Relaxed structures: Bi4TeSe5

In Bi4TeSe5, every Bi atom was replaced by In or Sb. Each began in the structure of Bi4TeSe5, and the atoms and the lattice relaxed within its symmetry.

Bi4TeSe5 (Cm), relaxed in BEEF-vdW (VASP):
{"group": "Cm", "cell": {"a": 21.081, "b": 4.264, "c": 7.381, "beta": 96.81}, "sites": [["Bi", "2a", 0.094, 0, 0.6981], ["Bi", "2a", 0.095, 0.5, 0.1983], ["Bi", "2a", 0.4071, 0.5, 0.306], ["Bi", "2a", 0.4088, 0, 0.7991], ["Se", "2a", 0.001, 0, 0.9999], ["Se", "2a", 0.0024, 0.5, 0.5012], ["Se", "2a", 0.1686, 0.5, 0.8901], ["Se", "2a", 0.1688, 0, 0.3904], ["Se", "2a", 0.3337, 0.5, 0.6104], ["Te", "2a", 0.3207, 0, 0.1065]]}

Bi4TeSe5 (Cm), relaxed in HSE06+D3(BJ) (our DFT code):
{"group": "Cm", "cell": {"a": 19.262, "b": 4.126, "c": 7.139, "beta": 97.15}, "sites": [["Bi", "2a", 0.0991, 0, 0.6995], ["Bi", "2a", 0.1005, 0.5, 0.2009], ["Bi", "2a", 0.4024, 0.5, 0.3046], ["Bi", "2a", 0.4025, 0, 0.7967], ["Se", "2a", 0.0012, 0, 0.0015], ["Se", "2a", 0.003, 0.5, 0.4998], ["Se", "2a", 0.1799, 0.5, 0.8908], ["Se", "2a", 0.1807, 0, 0.3965], ["Se", "2a", 0.3215, 0.5, 0.6067], ["Te", "2a", 0.3094, 0, 0.103]]}

Bi4TeSe5 (Cm), relaxed in LDA (CP2K):
{"group": "Cm", "cell": {"a": 19.107, "b": 4.155, "c": 7.193, "beta": 97.26}, "sites": [["Bi", "2a", 0.0977, 0.5, 0.2039], ["Bi", "2a", 0.098, 0, 0.6947], ["Bi", "2a", 0.3994, 0, 0.7993], ["Bi", "2a", 0.4009, 0.5, 0.3004], ["Se", "2a", 0.1805, 0, 0.3942], ["Se", "2a", 0.3175, 0.5, 0.6033], ["Se", "2a", 0.3182, 0, 0.1081], ["Se", "2a", 0.4968, 0, 0.4997], ["Se", "2a", 0.4988, 0.5, 0.999], ["Te", "2a", 0.1922, 0.5, 0.8972]]}

Sb4TeSe5 (Cm), relaxed in rVV10 (our DFT code):
{"group": "Cm", "cell": {"a": 19.591, "b": 4.169, "c": 7.218, "beta": 97.13}, "sites": [["Sb", "2a", 0.0973, 0, 0.699], ["Sb", "2a", 0.0994, 0.5, 0.2004], ["Sb", "2a", 0.4027, 0.5, 0.3062], ["Sb", "2a", 0.4048, 0, 0.7971], ["Se", "2a", 0.0011, 0, 0.0003], ["Se", "2a", 0.003, 0.5, 0.5004], ["Se", "2a", 0.1779, 0.5, 0.8905], ["Se", "2a", 0.1788, 0, 0.3955], ["Se", "2a", 0.3236, 0.5, 0.6067], ["Te", "2a", 0.3114, 0, 0.1038]]}

Sb4TeSe5 (Cm), relaxed in HSE06+D3(BJ) (our DFT code):
{"group": "Cm", "cell": {"a": 19.048, "b": 4.01, "c": 6.942, "beta": 97.04}, "sites": [["Sb", "2a", 0.0966, 0, 0.699], ["Sb", "2a", 0.0991, 0.5, 0.2003], ["Sb", "2a", 0.4034, 0.5, 0.3058], ["Sb", "2a", 0.4055, 0, 0.7978], ["Se", "2a", 0.0013, 0, 0.0008], ["Se", "2a", 0.0027, 0.5, 0.4999], ["Se", "2a", 0.1779, 0.5, 0.89], ["Se", "2a", 0.1789, 0, 0.3961], ["Se", "2a", 0.3237, 0.5, 0.607], ["Te", "2a", 0.311, 0, 0.1034]]}

Sb4TeSe5 (Cm), relaxed in LDA (CP2K):
{"group": "Cm", "cell": {"a": 18.897, "b": 4.052, "c": 7.016, "beta": 97.15}, "sites": [["Sb", "2a", 0.0972, 0, 0.699], ["Sb", "2a", 0.0991, 0.5, 0.2002], ["Sb", "2a", 0.4034, 0.5, 0.3063], ["Sb", "2a", 0.4044, 0, 0.7968], ["Se", "2a", 0.0013, 0, 0.0008], ["Se", "2a", 0.0029, 0.5, 0.5003], ["Se", "2a", 0.18, 0.5, 0.8905], ["Se", "2a", 0.1808, 0, 0.3965], ["Se", "2a", 0.3216, 0.5, 0.6061], ["Te", "2a", 0.3092, 0, 0.1036]]}
